Relaxed structures: RbAg4In6

Hydrostatic pressure was applied to RbAg4In6. The atoms and the lattice relaxed at each pressure.

RbAg4In6 (P-6m2), relaxed in PBEsol (GPAW):
{"group": "P-6m2", "cell": {"a": 8.102, "c": 4.509}, "sites": [["Ag", "1c", "1/3", "2/3", 0], ["Ag", "3k", 0.4213, 0.2106, 0.5], ["In", "3j", 0.5352, 0.0705, 0], ["In", "3k", 0.1997, 0.3993, 0.5], ["Rb", "1a", 0, 0, 0]]}

RbAg4In6 (P-6m2), at 2 GPa, relaxed in r2SCAN (VASP):
{"group": "P-6m2", "cell": {"a": 8.109, "c": 4.526}, "sites": [["Ag", "1c", "1/3", "2/3", 0], ["Ag", "3k", 0.4182, 0.2091, 0.5], ["In", "3j", 0.5356, 0.0711, 0], ["In", "3k", 0.2001, 0.4002, 0.5], ["Rb", "1a", 0, 0, 0]]}

RbAg4In6 (P-6m2), at 2 GPa, relaxed in PBEsol (GPAW):
{"group": "P-6m2", "cell": {"a": 8.013, "c": 4.46}, "sites": [["Ag", "1c", "1/3", "2/3", 0], ["Ag", "3k", 0.4195, 0.2097, 0.5], ["In", "3j", 0.535, 0.07, 0], ["In", "3k", 0.1989, 0.3979, 0.5], ["Rb", "1a", 0, 0, 0]]}

RbAg4In6 (P-6m2), at 4 GPa, relaxed in r2SCAN (VASP):
{"group": "P-6m2", "cell": {"a": 8.029, "c": 4.479}, "sites": [["Ag", "1c", "1/3", "2/3", 0], ["Ag", "3k", 0.4168, 0.2084, 0.5], ["In", "3j", 0.5353, 0.0706, 0], ["In", "3k", 0.1995, 0.399, 0.5], ["Rb", "1a", 0, 0, 0]]}

RbAg4In6 (P-6m2), at 4 GPa, relaxed in PBEsol (GPAW):
{"group": "P-6m2", "cell": {"a": 7.938, "c": 4.419}, "sites": [["Ag", "1c", "1/3", "2/3", 0], ["Ag", "3k", 0.4182, 0.2091, 0.5], ["In", "3j", 0.5348, 0.0696, 0], ["In", "3k", 0.1983, 0.3967, 0.5], ["Rb", "1a", 0, 0, 0]]}

RbAg4In6 (P-6m2), at 8 GPa, relaxed in r2SCAN (VASP):
{"group": "P-6m2", "cell": {"a": 7.897, "c": 4.406}, "sites": [["Ag", "1c", "1/3", "2/3", 0], ["Ag", "3k", 0.4149, 0.2075, 0.5], ["In", "3j", 0.535, 0.0699, 0], ["In", "3k", 0.1986, 0.3971, 0.5], ["Rb", "1a", 0, 0, 0]]}

RbAg4In6 (P-6m2), at 8 GPa, relaxed in PBEsol (GPAW):
{"group": "P-6m2", "cell": {"a": 7.817, "c": 4.351}, "sites": [["Ag", "1c", "1/3", "2/3", 0], ["Ag", "3k", 0.4164, 0.2082, 0.5], ["In", "3j", 0.5345, 0.0689, 0], ["In", "3k", 0.1974, 0.3949, 0.5], ["Rb", "1a", 0, 0, 0]]}
